Relaxed structures: Nb2GaC

The amount of Al in Nb2GaC was varied, by putting it in place of one Ga atom in cells of 32 and 16 atoms. In each cell the atoms and the lattice relaxed.

Al substituting for Ga in Nb2GaC (P63/mmc), 12.5% Al, relaxed in PBE (GPAW):
{"group": "P-6m2", "cell": {"a": 6.277, "c": 13.648}, "sites": [["Al", "1a", 0, 0, 0], ["C", "2i", "2/3", "1/3", 0.2506], ["C", "6n", 0.1668, 0.3336, 0.2505], ["Ga", "1d", "1/3", "2/3", 0.5], ["Ga", "3j", 0.0002, 0.5001, 0], ["Ga", "3k", 0.3331, 0.1666, 0.5], ["Nb", "2g", 0, 0, 0.3395], ["Nb", "2h", "1/3", "2/3", 0.1611], ["Nb", "6n", 0.0002, 0.5001, 0.3397], ["Nb", "6n", 0.3336, 0.1668, 0.1614]]}

Al substituting for Ga in Nb2GaC (P63/mmc), 25% Al, relaxed in PBE (GPAW):
16
Lattice="3.1314 0 0 -1.5657 2.7119 0 0 0 27.411" pbc="T T T"
Nb 0 1.808 1.189
Al 1.566 0.904 3.426
Nb 0 1.808 5.664
C 0 0 6.891
Nb 1.566 0.904 8.117
Ga 0 1.808 10.305
Nb 1.566 0.904 12.499
C 0 0 13.72
Nb 0 1.808 14.941
Ga 1.566 0.904 17.132
Nb 0 1.808 19.323
C 0 0 20.544
Nb 1.566 0.904 21.765
Ga 0 1.808 23.959
Nb 1.566 0.904 26.147
C 0 0 27.373
